Relaxed structures: DyNiSb2

The amount of Mn in DyNiSb2 was varied, by putting it in place of one Ni atom in cells of 32 and 16 atoms. In each cell the atoms and the lattice relaxed.

Mn substituting for Ni in DyNiSb2 (P4/nmm), 25% Mn, spin-polarized, relaxed in PBEsol:
{"group": "I-42m", "cell": {"a": 6.08, "c": 18.731}, "sites": [["Dy", "8i", 0.2489, 0.2489, 0.3799], ["Mn", "2a", 0, 0, 0], ["Ni", "2b", 0, 0, 0.5], ["Ni", "4c", 0, 0.5, 0], ["Sb", "4d", 0, 0.5, 0.25], ["Sb", "4e", 0, 0, 0.25], ["Sb", "8i", 0.2469, 0.2469, 0.5732]]}

Mn substituting for Ni in DyNiSb2 (P4/nmm), 25% Mn, spin-polarized, relaxed in r2SCAN:
{"group": "I-42m", "cell": {"a": 6.148, "c": 19.414}, "sites": [["Dy", "8i", 0.2489, 0.2489, 0.3783], ["Mn", "2a", 0, 0, 0], ["Ni", "2b", 0, 0, 0.5], ["Ni", "4c", 0, 0.5, 0], ["Sb", "4d", 0, 0.5, 0.25], ["Sb", "4e", 0, 0, 0.2499], ["Sb", "8i", 0.2426, 0.2426, 0.5709]]}
